Relaxed structures: GaS

In GaS, one Ga atom in 16 was replaced by Al, Si or Ge. All runs used one cell of 32 atoms, in which the atoms and the lattice relaxed.

Al substituting for Ga in GaS (P63/mmc), 1 in 16, relaxed in r2SCAN+D3(BJ):
{"group": "P3m1", "cell": {"a": 7.159, "c": 15.517}, "sites": [["Al", "1a", 0, 0, 0.1635], ["Ga", "1a", 0, 0, 0.3241], ["Ga", "1a", 0, 0, 0.6713], ["Ga", "1a", 0, 0, 0.8283], ["Ga", "3d", 0, 0.5, 0.8284], ["Ga", "3d", 0.0018, 0.5009, 0.3304], ["Ga", "3d", 0.5, 0, 0.6714], ["Ga", "3d", 0.5007, 0.0013, 0.1733], ["S", "1b", "1/3", "2/3", 0.6027], ["S", "1b", "1/3", "2/3", 0.8972], ["S", "1c", "2/3", "1/3", 0.1033], ["S", "1c", "2/3", "1/3", 0.3977], ["S", "3d", 0.1656, 0.3311, 0.3979], ["S", "3d", 0.1677, 0.3353, 0.1026], ["S", "3d", 0.3333, 0.1666, 0.8973], ["S", "3d", 0.3334, 0.1667, 0.6026]]}

Al substituting for Ga in GaS (P63/mmc), 1 in 16, relaxed in rVV10:
{"group": "P3m1", "cell": {"a": 7.305, "c": 15.426}, "sites": [["Al", "1a", 0, 0, 0.1606], ["Ga", "1a", 0, 0, 0.3242], ["Ga", "1a", 0, 0, 0.6693], ["Ga", "1a", 0, 0, 0.8301], ["Ga", "3d", 0, 0.5, 0.6695], ["Ga", "3d", 0.0001, 0.5001, 0.8302], ["Ga", "3d", 0.0019, 0.501, 0.3328], ["Ga", "3d", 0.5011, 0.0021, 0.1719], ["S", "1b", "1/3", "2/3", 0.5992], ["S", "1b", "1/3", "2/3", 0.9006], ["S", "1c", "2/3", "1/3", 0.0998], ["S", "1c", "2/3", "1/3", 0.4014], ["S", "3d", 0.1652, 0.3305, 0.401], ["S", "3d", 0.167, 0.334, 0.0998], ["S", "3d", 0.3333, 0.1666, 0.9006], ["S", "3d", 0.3334, 0.1667, 0.5992]]}

Al substituting for Ga in GaS (P63/mmc), 1 in 16, relaxed in r2SCAN+rVV10:
{"group": "P3m1", "cell": {"a": 7.161, "c": 15.529}, "sites": [["Al", "1a", 0, 0, 0.1635], ["Ga", "1a", 0, 0, 0.3242], ["Ga", "1a", 0, 0, 0.6713], ["Ga", "1a", 0, 0, 0.8283], ["Ga", "3d", 0, 0.5, 0.8283], ["Ga", "3d", 0.0019, 0.5009, 0.3305], ["Ga", "3d", 0.5, 0, 0.6714], ["Ga", "3d", 0.5006, 0.0013, 0.1734], ["S", "1b", "1/3", "2/3", 0.6025], ["S", "1b", "1/3", "2/3", 0.8973], ["S", "1c", "2/3", "1/3", 0.1033], ["S", "1c", "2/3", "1/3", 0.3978], ["S", "3d", 0.1656, 0.3312, 0.3981], ["S", "3d", 0.1677, 0.3355, 0.1025], ["S", "3d", 0.3333, 0.1667, 0.8974], ["S", "3d", 0.3334, 0.1667, 0.6025]]}

Si substituting for Ga in GaS (P63/mmc), 1 in 16, relaxed in r2SCAN+D3(BJ):
{"group": "P3m1", "cell": {"a": 7.155, "c": 15.405}, "sites": [["Ga", "1a", 0, 0, 0.3239], ["Ga", "1a", 0, 0, 0.6711], ["Ga", "1a", 0, 0, 0.8289], ["Ga", "3d", 0.0006, 0.5003, 0.8292], ["Ga", "3d", 0.0006, 0.5003, 0.671], ["Ga", "3d", 0.5033, 0.0065, 0.3293], ["Ga", "3d", 0.5059, 0.0118, 0.1728], ["S", "1b", "1/3", "2/3", 0.601], ["S", "1b", "1/3", "2/3", 0.8998], ["S", "1c", "2/3", "1/3", 0.097], ["S", "1c", "2/3", "1/3", 0.4027], ["S", "3d", 0.1605, 0.3209, 0.1059], ["S", "3d", 0.1654, 0.3308, 0.3944], ["S", "3d", 0.3332, 0.1666, 0.8984], ["S", "3d", 0.3333, 0.1666, 0.6019], ["Si", "1a", 0, 0, 0.1671]]}

Si substituting for Ga in GaS (P63/mmc), 1 in 16, relaxed in rVV10:
{"group": "P3m1", "cell": {"a": 7.317, "c": 15.319}, "sites": [["Ga", "1a", 0, 0, 0.3254], ["Ga", "1a", 0, 0, 0.6692], ["Ga", "1a", 0, 0, 0.8308], ["Ga", "3d", 0.0008, 0.5004, 0.669], ["Ga", "3d", 0.0008, 0.5004, 0.8311], ["Ga", "3d", 0.5031, 0.0062, 0.3315], ["Ga", "3d", 0.5051, 0.0103, 0.1707], ["S", "1b", "1/3", "2/3", 0.5973], ["S", "1b", "1/3", "2/3", 0.9034], ["S", "1c", "2/3", "1/3", 0.0947], ["S", "1c", "2/3", "1/3", 0.4064], ["S", "3d", 0.1588, 0.3177, 0.1026], ["S", "3d", 0.1653, 0.3305, 0.3979], ["S", "3d", 0.3331, 0.1666, 0.5986], ["S", "3d", 0.3333, 0.1666, 0.9015], ["Si", "1a", 0, 0, 0.1644]]}

Si substituting for Ga in GaS (P63/mmc), 1 in 16, relaxed in r2SCAN+rVV10:
{"group": "P3m1", "cell": {"a": 7.158, "c": 15.419}, "sites": [["Ga", "1a", 0, 0, 0.324], ["Ga", "1a", 0, 0, 0.6711], ["Ga", "1a", 0, 0, 0.8289], ["Ga", "3d", 0.0006, 0.5003, 0.8291], ["Ga", "3d", 0.0006, 0.5003, 0.671], ["Ga", "3d", 0.5032, 0.0065, 0.3293], ["Ga", "3d", 0.5059, 0.0119, 0.1729], ["S", "1b", "1/3", "2/3", 0.6008], ["S", "1b", "1/3", "2/3", 0.8999], ["S", "1c", "2/3", "1/3", 0.0969], ["S", "1c", "2/3", "1/3", 0.4028], ["S", "3d", 0.1606, 0.3212, 0.1057], ["S", "3d", 0.1654, 0.3308, 0.3946], ["S", "3d", 0.3332, 0.1666, 0.8985], ["S", "3d", 0.3333, 0.1666, 0.6017], ["Si", "1a", 0, 0, 0.1671]]}

Ge substituting for Ga in GaS (P63/mmc), 1 in 16, relaxed in r2SCAN+D3(BJ):
{"group": "P3m1", "cell": {"a": 7.179, "c": 15.499}, "sites": [["Ga", "1a", 0, 0, 0.3318], ["Ga", "1a", 0, 0, 0.6711], ["Ga", "1a", 0, 0, 0.8283], ["Ga", "3d", 0.0001, 0.5001, 0.3295], ["Ga", "3d", 0.5001, 0.0003, 0.8282], ["Ga", "3d", 0.5001, 0.0003, 0.6711], ["Ga", "3d", 0.5005, 0.0009, 0.1728], ["Ge", "1a", 0, 0, 0.166], ["S", "1b", "1/3", "2/3", 0.6027], ["S", "1b", "1/3", "2/3", 0.8966], ["S", "1c", "2/3", "1/3", 0.1034], ["S", "1c", "2/3", "1/3", 0.3976], ["S", "3d", 0.1677, 0.3355, 0.3988], ["S", "3d", 0.1727, 0.3453, 0.1009], ["S", "3d", 0.3332, 0.1666, 0.6024], ["S", "3d", 0.3332, 0.1666, 0.897]]}

Ge substituting for Ga in GaS (P63/mmc), 1 in 16, relaxed in rVV10:
{"group": "P3m1", "cell": {"a": 7.343, "c": 15.432}, "sites": [["Ga", "1a", 0, 0, 0.3347], ["Ga", "1a", 0, 0, 0.6692], ["Ga", "1a", 0, 0, 0.8302], ["Ga", "3d", 0.0004, 0.5002, 0.171], ["Ga", "3d", 0.0014, 0.5007, 0.3319], ["Ga", "3d", 0.5004, 0.0008, 0.6692], ["Ga", "3d", 0.5004, 0.0008, 0.83], ["Ge", "1a", 0, 0, 0.1624], ["S", "1b", "1/3", "2/3", 0.6001], ["S", "1b", "1/3", "2/3", 0.8988], ["S", "1c", "2/3", "1/3", 0.1009], ["S", "1c", "2/3", "1/3", 0.4004], ["S", "3d", 0.1687, 0.3374, 0.403], ["S", "3d", 0.174, 0.3479, 0.0966], ["S", "3d", 0.3332, 0.1666, 0.5992], ["S", "3d", 0.3333, 0.1666, 0.9002]]}

Ge substituting for Ga in GaS (P63/mmc), 1 in 16, relaxed in r2SCAN+rVV10:
{"group": "P3m1", "cell": {"a": 7.182, "c": 15.499}, "sites": [["Ga", "1a", 0, 0, 0.3319], ["Ga", "1a", 0, 0, 0.671], ["Ga", "1a", 0, 0, 0.8284], ["Ga", "3d", 0, 0.5, 0.3296], ["Ga", "3d", 0.5001, 0.0003, 0.8283], ["Ga", "3d", 0.5001, 0.0003, 0.671], ["Ga", "3d", 0.5005, 0.001, 0.1728], ["Ge", "1a", 0, 0, 0.1659], ["S", "1b", "1/3", "2/3", 0.6024], ["S", "1b", "1/3", "2/3", 0.8969], ["S", "1c", "2/3", "1/3", 0.1031], ["S", "1c", "2/3", "1/3", 0.398], ["S", "3d", 0.1677, 0.3353, 0.3991], ["S", "3d", 0.1726, 0.3452, 0.1007], ["S", "3d", 0.3331, 0.1666, 0.6021], ["S", "3d", 0.3332, 0.1666, 0.8973]]}
